Relaxed structures: MoRh2Al3

Superlattices of MoRh2Al3 and MoCo2Al3 were built with (110) interfaces. Each has n planes of Rh and then n of Co, and n was varied. Indices refer to the conventional cell of the ordered crystal (P4/mmm). Each stands free: its atoms and lattice relaxed, so the two kinds of layer share one in-plane lattice. The two pure crystals are given unstrained, in the same structure.

MoCoRhAl3 (P4/mmm), 1 + 1 superlattice, relaxed in PBEsol (Quantum ESPRESSO):
{"group": "P4/mmm", "cell": {"a": 4.071, "c": 9.507}, "sites": [["Al", "2e", 0, 0.5, 0.5], ["Al", "4i", 0, 0.5, 0.1924], ["Co", "2g", 0, 0, 0.3449], ["Mo", "1a", 0, 0, 0], ["Mo", "1c", 0.5, 0.5, 0], ["Rh", "2h", 0.5, 0.5, 0.3439]]}

MoCoRhAl3 (Pmma), 2 + 2 superlattice, relaxed in PBEsol (Quantum ESPRESSO):
{"group": "Pmma", "cell": {"a": 4.094, "b": 9.453, "c": 8.137}, "sites": [["Al", "2f", 0.25, 0.5, 0.3682], ["Al", "2f", 0.25, 0.5, 0.8832], ["Al", "4k", 0.25, 0.1812, 0.3754], ["Al", "4k", 0.25, 0.2033, 0.8832], ["Co", "4k", 0.25, 0.3477, 0.1255], ["Mo", "2e", 0.25, 0, 0.1105], ["Mo", "2e", 0.25, 0, 0.6555], ["Rh", "4k", 0.25, 0.342, 0.6271]]}

MoCo2Al3 (P4/mmm), relaxed in PBEsol (Quantum ESPRESSO):
{"group": "P4/mmm", "cell": {"a": 2.794, "c": 9.552}, "sites": [["Al", "1d", 0.5, 0.5, 0.5], ["Al", "2h", 0.5, 0.5, 0.2019], ["Co", "2g", 0, 0, 0.3483], ["Mo", "1a", 0, 0, 0]]}
